Relaxed structures: Pd15SiAl16

A second Si atom was put on Pd sites at different distances from the first, in Si-doped PdAl. All runs used one cell of 32 atoms, in which the atoms and the lattice relaxed.

Pd15SiAl16 (Fm-3m), relaxed in r2SCAN:
{"group": "Fm-3m", "cell": {"a": 12.217}, "sites": [["Al", "32f", 0.1243, 0.1243, 0.3757], ["Al", "32f", 0.1273, 0.1273, 0.1273], ["Pd", "4b", 0, 0, 0.5], ["Pd", "8c", 0.25, 0.25, 0.25], ["Pd", "24d", 0, 0.25, 0.25], ["Pd", "24e", 0, 0, 0.2488], ["Si", "4a", 0, 0, 0]]}

Pd15SiAl16 (Fm-3m), relaxed in PBEsol:
{"group": "Fm-3m", "cell": {"a": 12.185}, "sites": [["Al", "32f", 0.1242, 0.1242, 0.3758], ["Al", "32f", 0.1275, 0.1275, 0.1275], ["Pd", "4b", 0, 0, 0.5], ["Pd", "8c", 0.25, 0.25, 0.25], ["Pd", "24d", 0, 0.25, 0.25], ["Pd", "24e", 0, 0, 0.2487], ["Si", "4a", 0, 0, 0]]}

Pd7SiAl8 (I4/mmm), close pair, relaxed in r2SCAN:
{"group": "I4/mmm", "cell": {"a": 8.697, "c": 12.127}, "sites": [["Al", "8i", 0, 0.251, 0], ["Al", "8j", 0, 0.2377, 0.5], ["Al", "16n", 0, 0.2609, 0.2527], ["Pd", "4e", 0, 0, 0.3521], ["Pd", "8g", 0, 0.5, 0.1211], ["Pd", "16m", 0.2498, 0.2498, 0.1246], ["Si", "4e", 0, 0, 0.133]]}

Pd7SiAl8 (I4/mmm), close pair, relaxed in PBEsol:
{"group": "I4/mmm", "cell": {"a": 8.672, "c": 12.117}, "sites": [["Al", "8i", 0, 0.2522, 0], ["Al", "8j", 0, 0.2377, 0.5], ["Al", "16n", 0, 0.261, 0.2525], ["Pd", "4e", 0, 0, 0.352], ["Pd", "8g", 0, 0.5, 0.1207], ["Pd", "16m", 0.2499, 0.2499, 0.3753], ["Si", "4e", 0, 0, 0.1319]]}

Pd7SiAl8 (Cmmm), middle pair, relaxed in r2SCAN:
{"group": "Cmmm", "cell": {"a": 8.543, "b": 12.439, "c": 4.313}, "sites": [["Al", "4j", 0, 0.1335, 0.5], ["Al", "4j", 0, 0.3797, 0.5], ["Al", "8p", 0.249, 0.3741, 0], ["Pd", "2b", 0, 0.5, 0], ["Pd", "4f", 0.25, 0.25, 0.5], ["Pd", "4h", 0.2396, 0, 0.5], ["Pd", "4i", 0, 0.2568, 0], ["Si", "2a", 0, 0, 0]]}

Pd7SiAl8 (Cmmm), middle pair, relaxed in PBEsol:
{"group": "Cmmm", "cell": {"a": 8.53, "b": 12.397, "c": 4.304}, "sites": [["Al", "4j", 0, 0.1335, 0.5], ["Al", "4j", 0, 0.3795, 0.5], ["Al", "8p", 0.2482, 0.3739, 0], ["Pd", "2b", 0, 0.5, 0], ["Pd", "4f", 0.25, 0.25, 0.5], ["Pd", "4h", 0.24, 0, 0.5], ["Pd", "4i", 0, 0.2558, 0], ["Si", "2a", 0, 0, 0]]}

Pd7SiAl8 (Fd-3m), far pair, relaxed in r2SCAN:
{"group": "Fd-3m", "origin": 2, "cell": {"a": 12.237}, "sites": [["Al", "16c", 0, 0, 0], ["Al", "16d", 0, 0, 0.5], ["Al", "32e", 0.0023, 0.0023, 0.7477], ["Pd", "8b", 0.125, 0.125, 0.625], ["Pd", "48f", 0.1243, 0.375, 0.375], ["Si", "8a", 0.125, 0.125, 0.125]]}

Pd7SiAl8 (Fd-3m), far pair, relaxed in PBEsol:
{"group": "Fd-3m", "origin": 2, "cell": {"a": 12.209}, "sites": [["Al", "16c", 0, 0, 0], ["Al", "16d", 0, 0, 0.5], ["Al", "32e", 0.0026, 0.0026, 0.7474], ["Pd", "8b", 0.125, 0.125, 0.625], ["Pd", "48f", 0.1241, 0.375, 0.375], ["Si", "8a", 0.125, 0.125, 0.125]]}
